Relaxed structures: BeHgZnTe3

In BeHgZnTe3, every Hg atom was replaced by Mg or Cd. Each began in the structure of BeHgZnTe3, and the atoms and the lattice relaxed within its symmetry.

BeHgZnTe3 (P3m1), relaxed in PBE (GPAW):
{"group": "P3m1", "cell": {"a": 4.342, "c": 10.78}, "sites": [["Be", "1a", 0, 0, 0.1745], ["Hg", "1c", "2/3", "1/3", 0.848], ["Te", "1a", 0, 0, 0.4011], ["Te", "1b", "1/3", "2/3", 0.731], ["Te", "1c", "2/3", "1/3", 0.1095], ["Zn", "1b", "1/3", "2/3", 0.486]]}

BeHgZnTe3 (P3m1), relaxed in r2SCAN (GPAW):
{"group": "P3m1", "cell": {"a": 4.307, "c": 10.704}, "sites": [["Be", "1a", 0, 0, 0.1746], ["Hg", "1c", "2/3", "1/3", 0.8478], ["Te", "1a", 0, 0, 0.4026], ["Te", "1b", "1/3", "2/3", 0.7303], ["Te", "1c", "2/3", "1/3", 0.1083], ["Zn", "1b", "1/3", "2/3", 0.4864]]}

BeMgZnTe3 (P3m1), relaxed in PBE (GPAW):
{"group": "P3m1", "cell": {"a": 4.306, "c": 10.709}, "sites": [["Be", "1a", 0, 0, 0.1743], ["Mg", "1c", "2/3", "1/3", 0.8427], ["Te", "1a", 0, 0, 0.4024], ["Te", "1b", "1/3", "2/3", 0.7362], ["Te", "1c", "2/3", "1/3", 0.1061], ["Zn", "1b", "1/3", "2/3", 0.4883]]}
